Computed properties of MgCaZn3Se5 (Imm2)

MgCaZn3Se5 was derived from MgCdZn3O5 (Imm2; itself made from ZnO by substitution) by replacing Cd by Ca, then replacing O by Se.

Structure relaxed by r2SCAN in a DFT program. Also run on that structure: the hybrid HSE06. Relaxed separately: PBEsol and the machine-learned potential SevenNet-l3i5.

Computing times, on virtual CPUs of a shared Intel Xeon server
Method | k-points | One run
r2SCAN | 6×6×6 | 2.1 min on 2 CPUs
PBEsol | 6×6×6 | 2.1 min on 2 CPUs
HSE06 | 4×4×4 | 2.7 min on 2 CPUs
SevenNet-l3i5 | n/a | under 1 s on 1 CPU
One run is the wall time to compute the 10-atom cell from scratch, at fixed geometry with those k-points, plus any analysis of its bands, orbitals and charges, which differs between methods. Semilocal runs correct the energies, forces and stresses of HSE06 for a coarse k-mesh, and a single run's time leaves them out.

The HSE06 k-mesh is coarse, which can put its gap about 0.05 eV off.

The crystal is orthorhombic, Imm2 (No. 44), with a = 4.125 Å, b = 4.131 Å, c = 30.028 Å. Its sites are Se 2b (0, 1/2, 0.4611), 2b (1/2, 0, 0.3596), 2b (0, 1/2, 0.2342), 2b (1/2, 0, 0.1429), 2b (0, 1/2, 0.0522); Mg 2a (0, 0, 0.4104); Zn 2a (0, 0, 0.0067), 2a (0, 0, 0.1884), 2a (0, 0, 0.5976); Ca 2a (0, 0, 0.7970). Ca has 4 Se at 2.79 Å; Mg has 4 Se at 2.57 Å; Zn has 4 Se at 2.47 to 2.48 Å.

Property | Method and value
Band gap (eV) | r2SCAN gives 2.10, HSE06 gives 2.60, PBEsol gives 1.49
Formation energy (eV/atom) | r2SCAN gives −1.168, PBEsol gives −0.956, SevenNet-l3i5 gives −1.004
Volume per atom (Å³) | r2SCAN gives 25.58, PBEsol gives 25.15, SevenNet-l3i5 gives 26.40
Mean static permittivity | r2SCAN gives 8.7
Bulk modulus (GPa) | SevenNet-l3i5 gives 48
Harmonic-mean electron mass (m_e) | r2SCAN gives 0.181, HSE06 gives 0.179
Harmonic-mean hole mass (m_e) | r2SCAN gives 0.90, HSE06 gives 0.83

In r2SCAN the gap is nearly direct; the valence edge is mainly Se p; the conduction edge is mainly Zn s and Se s.

At 0 K, r2SCAN finds no imaginary vibration at the zone centre, though PBEsol finds a vibration that is very soft or unstable.